Relaxed structures: Bi2Se3O10

In Bi2Se3O10, one Se atom in 6 (4-fold site) was replaced by Br or Te. All runs used one cell of 30 atoms, in which the atoms and the lattice relaxed.

Bi2Se3O10 (C2/c), relaxed in r2SCAN+rVV10:
{"group": "C2/c", "cell": {"a": 15.795, "b": 7.435, "c": 8.041, "beta": 112.99}, "sites": [["Bi", "8f", 0.182, 0.1469, 0.6516], ["O", "8f", 0.0179, 0.2299, 0.4328], ["O", "8f", 0.0939, 0.0136, 0.81], ["O", "8f", 0.1284, 0.3746, 0.7636], ["O", "8f", 0.1895, 0.2665, 0.1111], ["O", "8f", 0.2059, 0.4002, 0.5198], ["Se", "4e", 0, 0.1103, 0.25], ["Se", "8f", 0.1238, 0.4262, 0.9657]]}

Br substituting for Se (4-fold site) in Bi2Se3O10 (C2/c), 1 in 6, spin-polarized, relaxed in r2SCAN:
{"group": "C2", "cell": {"a": 16.782, "b": 7.294, "c": 8.091, "beta": 114.48}, "sites": [["Bi", "4c", 0.175, 0.1287, 0.8972], ["Bi", "4c", 0.1844, 0.8709, 0.3626], ["Br", "2a", 0, 0.9577, 0], ["O", "4c", 0.022, 0.2149, 0.6847], ["O", "4c", 0.0239, 0.826, 0.1854], ["O", "4c", 0.0901, 0.9683, 0.5532], ["O", "4c", 0.1144, 0.3525, 0.0056], ["O", "4c", 0.1217, 0.9542, 0.0569], ["O", "4c", 0.1477, 0.6255, 0.5042], ["O", "4c", 0.1823, 0.2658, 0.3617], ["O", "4c", 0.201, 0.4012, 0.7654], ["O", "4c", 0.2038, 0.6, 0.2476], ["O", "4c", 0.2085, 0.745, 0.8504], ["Se", "2b", 0, 0.0897, 0.5], ["Se", "4c", 0.1254, 0.4282, 0.2113], ["Se", "4c", 0.1361, 0.5951, 0.7003]]}

Br substituting for Se (4-fold site) in Bi2Se3O10 (C2/c), 1 in 6, spin-polarized, relaxed in PBEsol:
{"group": "C2", "cell": {"a": 16.835, "b": 7.21, "c": 8.06, "beta": 114.53}, "sites": [["Bi", "4c", 0.1751, 0.1254, 0.8949], ["Bi", "4c", 0.1867, 0.8758, 0.3623], ["Br", "2a", 0, 0.9558, 0], ["O", "4c", 0.0219, 0.2163, 0.6862], ["O", "4c", 0.0256, 0.8235, 0.1888], ["O", "4c", 0.0908, 0.9643, 0.5568], ["O", "4c", 0.1121, 0.3509, 0.0047], ["O", "4c", 0.1213, 0.9491, 0.0538], ["O", "4c", 0.1497, 0.6239, 0.5026], ["O", "4c", 0.1826, 0.2614, 0.3646], ["O", "4c", 0.2028, 0.4049, 0.7716], ["O", "4c", 0.2078, 0.5986, 0.2499], ["O", "4c", 0.21, 0.7535, 0.8514], ["Se", "2b", 0, 0.0884, 0.5], ["Se", "4c", 0.1264, 0.4295, 0.2135], ["Se", "4c", 0.1369, 0.6009, 0.7006]]}

Br substituting for Se (4-fold site) in Bi2Se3O10 (C2/c), 1 in 6, spin-polarized, relaxed in r2SCAN+rVV10:
{"group": "C2", "cell": {"a": 16.469, "b": 7.187, "c": 8.038, "beta": 114.12}, "sites": [["Bi", "4c", 0.1778, 0.124, 0.8978], ["Bi", "4c", 0.1851, 0.8749, 0.3682], ["Br", "2a", 0, 0.959, 0], ["O", "4c", 0.0206, 0.2215, 0.6851], ["O", "4c", 0.0221, 0.8269, 0.1873], ["O", "4c", 0.0915, 0.9712, 0.5565], ["O", "4c", 0.1122, 0.3499, 0.0063], ["O", "4c", 0.1232, 0.9503, 0.0606], ["O", "4c", 0.1438, 0.6246, 0.5037], ["O", "4c", 0.1799, 0.2599, 0.3629], ["O", "4c", 0.2, 0.4021, 0.7681], ["O", "4c", 0.2049, 0.5965, 0.2517], ["O", "4c", 0.2068, 0.7486, 0.8501], ["Se", "2b", 0, 0.0961, 0.5], ["Se", "4c", 0.1229, 0.4263, 0.2124], ["Se", "4c", 0.1322, 0.5958, 0.7014]]}

Te substituting for Se (4-fold site) in Bi2Se3O10 (C2/c), 1 in 6, relaxed in r2SCAN:
{"group": "C2", "cell": {"a": 16.136, "b": 7.669, "c": 8.132, "beta": 112.21}, "sites": [["Bi", "4c", 0.1795, 0.8432, 0.4073], ["Bi", "4c", 0.1827, 0.1578, 0.9021], ["O", "4c", 0.0186, 0.2214, 0.6811], ["O", "4c", 0.0248, 0.7677, 0.2016], ["O", "4c", 0.0917, 0.9857, 0.5538], ["O", "4c", 0.1019, 0.0241, 0.0618], ["O", "4c", 0.1314, 0.625, 0.5216], ["O", "4c", 0.1354, 0.3797, 0.0184], ["O", "4c", 0.1899, 0.7235, 0.865], ["O", "4c", 0.1928, 0.2738, 0.359], ["O", "4c", 0.2053, 0.3995, 0.7663], ["O", "4c", 0.2053, 0.6015, 0.2709], ["Se", "2b", 0, 0.1052, 0.5], ["Se", "4c", 0.1273, 0.5689, 0.7208], ["Se", "4c", 0.1291, 0.4278, 0.2187], ["Te", "2a", 0, 0.8955, 0]]}

Te substituting for Se (4-fold site) in Bi2Se3O10 (C2/c), 1 in 6, relaxed in PBEsol:
{"group": "C2", "cell": {"a": 16.011, "b": 7.66, "c": 8.015, "beta": 111.31}, "sites": [["Bi", "4c", 0.1799, 0.8455, 0.4041], ["Bi", "4c", 0.1823, 0.156, 0.899], ["O", "4c", 0.0182, 0.2299, 0.6843], ["O", "4c", 0.024, 0.759, 0.2047], ["O", "4c", 0.0929, 0.9928, 0.5561], ["O", "4c", 0.1031, 0.0173, 0.0666], ["O", "4c", 0.1284, 0.6263, 0.5207], ["O", "4c", 0.1311, 0.3783, 0.0168], ["O", "4c", 0.1905, 0.7256, 0.8694], ["O", "4c", 0.1933, 0.2716, 0.3626], ["O", "4c", 0.2077, 0.4, 0.7671], ["O", "4c", 0.2081, 0.6005, 0.2721], ["Se", "2b", 0, 0.1129, 0.5], ["Se", "4c", 0.1274, 0.5685, 0.7261], ["Se", "4c", 0.1289, 0.4285, 0.2243], ["Te", "2a", 0, 0.8878, 0]]}

Te substituting for Se (4-fold site) in Bi2Se3O10 (C2/c), 1 in 6, relaxed in r2SCAN+rVV10:
{"group": "C2", "cell": {"a": 15.931, "b": 7.515, "c": 8.074, "beta": 112.11}, "sites": [["Bi", "4c", 0.1814, 0.8508, 0.4077], ["Bi", "4c", 0.185, 0.1508, 0.903], ["O", "4c", 0.0165, 0.2255, 0.6821], ["O", "4c", 0.0231, 0.7647, 0.204], ["O", "4c", 0.093, 0.9861, 0.5596], ["O", "4c", 0.1032, 0.0235, 0.068], ["O", "4c", 0.1301, 0.6257, 0.5201], ["O", "4c", 0.134, 0.379, 0.0173], ["O", "4c", 0.1878, 0.7288, 0.8653], ["O", "4c", 0.1912, 0.2684, 0.3601], ["O", "4c", 0.2059, 0.6006, 0.2726], ["O", "4c", 0.2059, 0.4, 0.7679], ["Se", "2b", 0, 0.1085, 0.5], ["Se", "4c", 0.1248, 0.5698, 0.7195], ["Se", "4c", 0.1268, 0.4261, 0.2182], ["Te", "2a", 0, 0.892, 0]]}
